Relaxed structures: NaLiTa2S6

In NaLiTa2S6, every Na atom was replaced by K or Ag. Each began in the structure of NaLiTa2S6, and the atoms and the lattice relaxed within its symmetry.

KLiTa2S6 (Cmmm), unstable to distortion according to a learned potential, relaxed in PBEsol (VASP):
{"group": "Cmmm", "cell": {"a": 9.173, "b": 9.251, "c": 4.85}, "sites": [["K", "2d", 0, 0, 0.5], ["Li", "2c", 0, 0.5, 0.5], ["S", "4f", 0.25, 0.25, 0.5], ["S", "4g", 0.1659, 0.5, 0], ["S", "4i", 0, 0.1802, 0], ["Ta", "4e", 0.25, 0.25, 0]]}

AgLiTa2S6 (Cmmm), unstable to distortion according to a learned potential, relaxed in PBEsol (VASP):
{"group": "Cmmm", "cell": {"a": 9.054, "b": 9.083, "c": 4.716}, "sites": [["Ag", "2d", 0, 0, 0.5], ["Li", "2c", 0, 0.5, 0.5], ["S", "4f", 0.25, 0.25, 0.5], ["S", "4g", 0.1551, 0, 0], ["S", "4i", 0, 0.3454, 0], ["Ta", "4e", 0.25, 0.25, 0]]}
